CsK2Mn3F9 (P63/mmc)

The starting structure is that of CsFeF3 (P63/mmc), with Fe replaced by Mn, and the Cs on one of its sites replaced by K.

Method
VASP relaxed the atoms and the lattice in PBE+U, with PBE PAW potentials (F, K_sv, Mn_pv, Cs_sv), a 520 eV cutoff, Gaussian smearing of 0.05 eV, U = 3.9 eV on Mn d and 4×4×2 k-points along the computed cell's own vectors. r2SCAN was run once at that geometry, with no U, from the same starting spins. The spins are collinear and spin–orbit coupling is left out, so no moment has an orbital part. An atom's moment is the part within a sphere round it, so the atoms' moments needn't add up to the cell's. In a test, such moments on V to Ni lay typically 0.2 to 0.4 μB from measured ordered moments. In a test, a search of spin orders like the one below ended with antiparallel spins for three in four known antiferromagnets, and with parallel ones for seven in eight ferromagnets.

Computing times, on virtual CPUs of a shared server
Method | k-points | Work | Runs | Total CPU time
PBE+U (VASP) | 4×4×2 | 1 cell of 30 atoms, relaxed | 6 | 4 h
r2SCAN (VASP) | 4×4×2 | 1 cell of 30 atoms, fixed geometry | 1 | 82 min
A total includes any relaxation, mostly from another method's geometry, and further runs for band edges, spin states, other properties or references, whose cells and meshes can differ.

The PBE+U formation energy is against the pure elements, each relaxed by the same method but with no U on Mn. It includes the fitted corrections of Wang et al. (2021) that the Materials Project uses: −0.462 eV for each F and −1.668 eV for each Mn. In a test on known compounds, such values lay typically 0.05 eV per atom from measured enthalpies, and over 0.18 in one case of ten. It doesn't show whether the crystal is stable against other compounds.

Results
Net spin moment of the 30-atom cell: PBE+U gives 0.00 μB, r2SCAN gives 0.00 μB
Formation energy: PBE+U gives −3.004 eV/atom
Volume: PBE+U gives 16.65 Å³ per atom

In PBE+U the state given has antiparallel spins that cancel, and a gap at the computed k-points. Its spins started with sizes of 5 μB on Mn. The crystal was first relaxed from a start with parallel spins, and two other patterns of signs were then tried at that geometry. The lower lay 18 meV per atom of Mn below the first state, so it was relaxed in its turn and is the one given. The first had parallel spins, with a net moment of 30.00 μB for this cell. An order that wasn't tried may lie lower. The relaxation kept the symmetry of the atoms and their starting spins. Any distortions of under 0.02 Å were then averaged out.

Structure
The crystal is hexagonal (P63/mmc). Its 30-atom cell in fractional coordinates:
a, b, c = 6.17, 6.17, 15.153 Å; α, β, γ = 90°, 90°, 120°
F 0.1669 0.8331 0.5785
F 0.1669 0.3338 0.9215
F 0.6662 0.8331 0.9215
F 0.1669 0.8331 0.9215
F 0.8331 0.1669 0.4215
F 0.3338 0.1669 0.0785
F 0.0298 0.5149 0.75
F 0.5149 0.0298 0.25
F 0.5149 0.4851 0.25
F 0.4851 0.5149 0.75
F 0.4851 0.9702 0.75
F 0.9702 0.4851 0.25
F 0.6662 0.8331 0.5785
F 0.8331 0.6662 0.0785
F 0.8331 0.1669 0.0785
F 0.3338 0.1669 0.4215
F 0.1669 0.3338 0.5785
F 0.8331 0.6662 0.4215
K 0.6667 0.3333 0.6016
K 0.3333 0.6667 0.1016
K 0.3333 0.6667 0.3984
K 0.6667 0.3333 0.8984
Mn 0 0 0.5
Mn 0.6667 0.3333 0.1526
Mn 0.3333 0.6667 0.6526
Mn 0.3333 0.6667 0.8474
Mn 0.6667 0.3333 0.3474
Mn 0 0 0
Cs 0 0 0.75
Cs 0 0 0.25

Spin moments in μB, in the same order of atoms:
PBE+U: 0.00 0.00 0.00 0.00 0.00 0.00 0.00 0.00 0.00 0.00 0.00 0.00 0.00 0.00 0.00 0.00 0.00 0.00 0.00 0.00 0.00 0.00 4.66 4.65 −4.65 4.65 −4.65 −4.66 0.00 0.00
r2SCAN: −0.01 0.01 0.01 0.01 −0.01 0.01 0.00 0.00 0.00 0.00 0.00 0.00 −0.01 0.01 0.01 −0.01 −0.01 −0.01 0.00 0.00 0.00 0.00 4.59 4.59 −4.59 4.59 −4.59 −4.59 0.00 0.00